Magnetic moments of MgAg2VF7 (Imma)

The starting structure is that of Ag2NiFeF7 (Imma), with Fe replaced by V, and Ni replaced by Mg.

VASP relaxed the atoms and the lattice in PBE+U, with PBE PAW potentials (F, Mg, V_pv, Ag), a 520 eV cutoff, Gaussian smearing of 0.05 eV, U = 3.25 eV on V d and 4×4×4 k-points along the computed cell's own vectors. r2SCAN was run once at that geometry, with no U, from the same starting spins. The spins are collinear and spin–orbit coupling is left out, so no moment has an orbital part. An atom's moment is the part within a sphere round it, so the atoms' moments needn't add up to the cell's. In a test, such moments on V to Ni lay typically 0.2 to 0.4 μB from measured ordered moments. In a test, a search of spin orders like the one below ended with antiparallel spins for three in four known antiferromagnets, and with parallel ones for seven in eight ferromagnets.

Computing times, on virtual CPUs of a shared server
Method | k-points | Work | Runs | Total CPU time
PBE+U (VASP) | 4×4×4 | 1 cell of 22 atoms, relaxed | 5 | 4.1 h
r2SCAN (VASP) | 4×4×4 | 1 cell of 22 atoms, fixed geometry | 1 | 66 min
A total includes any relaxation, mostly from another method's geometry, and further runs for band edges, spin states, other properties or references, whose cells and meshes can differ.

The PBE+U formation energy is against the pure elements, each relaxed by the same method but with no U on V. It includes the fitted corrections of Wang et al. (2021) that the Materials Project uses: −0.462 eV for each F and −1.700 eV for each V. In a test on known compounds, such values lay typically 0.05 eV per atom from measured enthalpies, and over 0.18 in one case of ten. It doesn't show whether the crystal is stable against other compounds.

Net spin moment of the 22-atom cell: PBE+U gives 0.00 μB, r2SCAN gives 0.00 μB
Formation energy: PBE+U gives −2.680 eV/atom
Volume: PBE+U gives 13.93 Å³ per atom

In PBE+U the state given has antiparallel spins that cancel, and a gap at the computed k-points. Its spins started with sizes of 3 μB on V. The crystal was first relaxed from a start with parallel spins, and one other pattern of signs was then tried at that geometry. That lay 1 meV per atom of V below the first state, so it was relaxed in its turn and is the one given. The first had parallel spins, with a net moment of 4.00 μB for this cell. So small a difference leaves the true order open. The relaxation kept the symmetry of the atoms and their starting spins. Any distortions of under 0.02 Å were then averaged out.

The crystal is orthorhombic (Imma). Its 22-atom cell in extended XYZ format, in Å:
22
Lattice="-3.7961 5.2352 3.8553 3.7961 -5.2352 3.8553 3.7961 5.2352 -3.8553" pbc="T T T"
F 0 0.998 5.605
F 3.796 -0.998 1.75
F 1.452 1.246 3.236
F -1.452 3.989 3.236
F 1.452 3.989 3.236
F 2.344 6.481 -0.62
F 1.452 -1.246 4.475
F 2.344 1.246 0.62
F 5.248 1.246 0.62
F 2.344 3.989 0.62
F 3.796 2.618 2.651
F 3.796 4.237 -1.75
F 0 6.233 2.105
F 0 2.618 1.205
Mg 0 0 3.855
Mg 3.796 0 0
V -1.898 2.618 1.928
V 1.898 2.618 1.928
Ag 0 0 0
Ag 0 5.235 0
Ag 1.898 -2.618 1.928
Ag 1.898 2.618 -1.928

Spin moments in μB, in the same order of atoms:
PBE+U: 0.00 0.00 0.00 0.00 0.00 0.00 0.00 0.00 0.00 0.00 0.00 0.00 0.00 0.00 0.00 0.00 1.90 −1.90 0.00 0.00 0.00 0.00
r2SCAN: 0.00 0.00 0.00 0.00 0.00 0.00 0.00 0.00 0.00 0.00 0.00 0.00 0.00 0.00 0.00 0.00 1.86 −1.86 0.00 0.00 0.00 0.00